Relaxed structures: Ti2Nb3N5

Films of Ti2Nb3N5 were cut with (001), (010) or (100) faces. Each has the bulk's composition, and bare surfaces. Indices refer to the conventional cell of the ordered crystal (C2/m). On the cubic axes of the simpler crystal in which Ti and Nb aren't told apart, (001) is of the type {210}, (010) is of the type {100} and (100) is of the type {310}. The in-plane lattice was held at the bulk's, and all atoms relaxed.

Ti2Nb3N5 (C2/m), relaxed in r2SCAN:
{"group": "C2/m", "cell": {"a": 9.657, "b": 4.327, "c": 6.881, "beta": 134.55}, "sites": [["N", "2a", 0, 0, 0], ["N", "4i", 0.1104, 0.5, 0.414], ["N", "4i", 0.1882, 0, 0.773], ["Nb", "2b", 0, 0.5, 0], ["Nb", "4i", 0.1977, 0.5, 0.8119], ["Ti", "4i", 0.0951, 0, 0.3858]]}

Ti2Nb3N5 (C2/m), relaxed in PBEsol:
{"group": "C2/m", "cell": {"a": 9.61, "b": 4.309, "c": 6.82, "beta": 134.7}, "sites": [["N", "2a", 0, 0, 0], ["N", "4i", 0.1091, 0.5, 0.4112], ["N", "4i", 0.1896, 0, 0.7773], ["Nb", "2b", 0, 0.5, 0], ["Nb", "4i", 0.1982, 0.5, 0.8079], ["Ti", "4i", 0.0966, 0, 0.3891]]}

The (001) surface of Ti2Nb3N5 (C2/m), 9.7 Å film, relaxed in r2SCAN:
20
Lattice="5.2912 0.002 0 -1.7708 3.9481 0 0 0 21.8305" pbc="T T F"
N 2.627 3.549 6.549
Ti 3.495 1.568 6.758
N 1.816 0.815 7.257
Nb 1.013 2.826 7.602
Nb 0.204 0.091 8.374
N 4.388 1.968 8.481
Nb 2.567 1.151 9.42
N 1.798 3.177 9.504
Ti -0.051 2.348 10.387
N 0.847 0.38 10.482
N 3.534 1.585 11.348
Ti 2.662 3.565 11.444
N 0.813 2.736 12.326
Nb 1.814 0.814 12.411
N 3.514 3.947 13.349
Nb 4.178 1.874 13.457
Nb 1.598 3.088 14.229
N 2.566 1.151 14.573
Ti 0.887 0.398 15.073
N -0.016 2.364 15.281

The (001) surface of Ti2Nb3N5 (C2/m), 9.7 Å film, relaxed in PBEsol:
20
Lattice="5.2658 0.0002 0 -1.7636 3.9321 0 0 0 21.8305" pbc="T T F"
N 2.6 3.528 6.576
Ti 3.46 1.552 6.794
N 1.785 0.801 7.312
Nb 0.993 2.807 7.636
Nb 0.164 0.074 8.4
N 4.369 1.96 8.5
Nb 2.568 1.152 9.452
N 1.784 3.162 9.516
Ti -0.038 2.344 10.396
N 0.837 0.376 10.479
N 3.523 1.58 11.352
Ti 2.634 3.543 11.434
N 0.812 2.726 12.315
Nb 1.792 0.804 12.379
N 3.493 3.928 13.331
Nb 4.196 1.882 13.43
Nb 1.603 3.081 14.194
N 2.575 1.155 14.519
Ti 0.9 0.404 15.037
N -0.004 2.36 15.255

The (010) surface of Ti2Nb3N5 (C2/m), 8.6 Å film, relaxed in r2SCAN:
40
Lattice="6.8819 -0.0235 0 -0.0817 6.8808 0 0 0 19.4654" pbc="T T F"
N 2.103 0.618 6.25
N 3.4 3.429 6.312
N 4.697 6.24 6.25
N 6.143 2.062 6.517
N 0.657 4.795 6.517
Nb 0 0 6.625
Ti 4.149 1.289 6.581
Nb 1.436 2.653 6.616
Nb 5.364 4.204 6.616
Ti 2.652 5.569 6.581
Nb 2.051 0.77 8.501
Nb 4.749 6.088 8.501
N 4.187 1.33 8.595
Nb 3.4 3.429 8.565
N 2.613 5.527 8.595
N 0 0 8.698
Ti 6.199 2.045 8.67
N 1.274 2.828 8.722
N 5.526 4.029 8.722
Ti 0.601 4.813 8.67
N 2.126 0.6 10.743
N 4.674 6.257 10.743
Ti 4.083 1.361 10.796
N 3.4 3.429 10.767
Ti 2.717 5.497 10.796
Nb 0 0 10.9
N 6.095 2.075 10.87
N 0.706 4.782 10.87
Nb 1.349 2.659 10.964
Nb 5.451 4.198 10.964
Nb 1.964 0.775 12.85
Nb 3.4 3.429 12.841
Nb 4.836 6.082 12.85
N 4.139 1.343 12.948
Ti 6.133 2.117 12.884
Ti 0.667 4.741 12.884
N 2.661 5.514 12.948
N 0 0 13.154
N 1.297 2.811 13.215
N 5.503 4.046 13.215

The (010) surface of Ti2Nb3N5 (C2/m), 8.6 Å film, relaxed in PBEsol:
40
Lattice="6.8306 -0.0014 0 -0.0593 6.8197 0 0 0 19.4654" pbc="T T F"
N 2.083 0.638 6.31
N 3.386 3.409 6.334
N 4.688 6.18 6.31
N 6.1 2.054 6.483
N 0.671 4.764 6.483
Nb 0 0 6.632
Ti 4.1 1.313 6.605
Nb 1.405 2.69 6.625
Nb 5.367 4.128 6.625
Ti 2.671 5.506 6.605
Nb 2.046 0.742 8.548
Nb 4.725 6.077 8.548
N 4.153 1.347 8.626
Nb 3.386 3.409 8.577
N 2.619 5.471 8.626
N 0 0 8.699
Ti 6.154 2.027 8.659
N 1.279 2.802 8.704
N 5.493 4.017 8.704
Ti 0.617 4.792 8.659
N 2.107 0.608 10.761
Ti 4.062 1.381 10.807
N 6.064 2.06 10.84
N 3.386 3.409 10.766
N 0.708 4.758 10.84
Ti 2.709 5.437 10.807
N 4.664 6.211 10.761
Nb 0 0 10.889
Nb 1.339 2.668 10.917
Nb 5.432 4.151 10.917
Nb 1.981 0.719 12.84
Nb 3.386 3.409 12.833
Nb 4.79 6.1 12.84
Ti 6.116 2.095 12.86
Ti 0.656 4.723 12.86
N 4.116 1.353 12.982
N 2.655 5.465 12.982
N 0 0 13.132
N 1.302 2.771 13.156
N 5.469 4.047 13.156

The (100) surface of Ti2Nb3N5 (C2/m), 10.2 Å film, relaxed in r2SCAN:
30
Lattice="4.3271 0 0 0 6.8813 0 0 0 22.5368" pbc="T T F"
N 2.164 0.498 6.511
Nb 0 0.463 6.696
N 0 5.358 6.951
Ti 2.164 5.48 7.319
N 2.164 3.421 7.766
Nb 0 3.556 7.938
Ti 2.164 1.505 8.332
N 0 1.366 8.513
Nb 0 6.102 9.199
N 2.164 6.209 9.174
N 0 4.046 10.009
Nb 2.164 4.065 9.955
Ti 0 1.997 10.455
N 2.164 1.965 10.473
N 0 6.823 11.268
Nb 2.164 6.823 11.268
Ti 0 4.768 12.082
N 2.164 4.799 12.064
N 0 2.718 12.528
Nb 2.164 2.7 12.582
Nb 0 0.662 13.338
N 2.164 0.555 13.363
N 0 5.398 14.023
Ti 2.164 5.259 14.205
Nb 0 3.208 14.599
N 2.164 3.343 14.771
Ti 2.164 1.284 15.218
N 0 1.407 15.586
Nb 0 6.302 15.841
N 2.164 6.266 16.026

The (100) surface of Ti2Nb3N5 (C2/m), 10.2 Å film, relaxed in PBEsol:
30
Lattice="4.3095 0 0 0 6.82 0 0 0 22.5368" pbc="T T F"
N 2.155 0.51 6.526
Nb 0 0.471 6.715
N 0 5.323 7.003
Ti 2.155 5.435 7.342
N 2.155 3.394 7.777
Nb 0 3.508 7.97
Ti 2.155 1.487 8.381
N 0 1.352 8.525
Nb 0 6.06 9.231
N 2.155 6.164 9.179
N 0 4.015 10.011
Nb 2.155 4.045 9.951
Ti 0 1.98 10.472
N 2.155 1.961 10.486
N 0 6.762 11.268
Nb 2.155 6.762 11.268
Ti 0 4.724 12.065
N 2.155 4.743 12.051
N 0 2.689 12.526
Nb 2.155 2.659 12.586
Nb 0 0.644 13.306
N 2.155 0.54 13.358
N 0 5.352 14.011
Ti 2.155 5.217 14.156
Nb 0 3.196 14.567
N 2.155 3.31 14.76
Ti 2.155 1.269 15.195
N 0 1.381 15.534
Nb 0 6.233 15.822
N 2.155 6.194 16.011
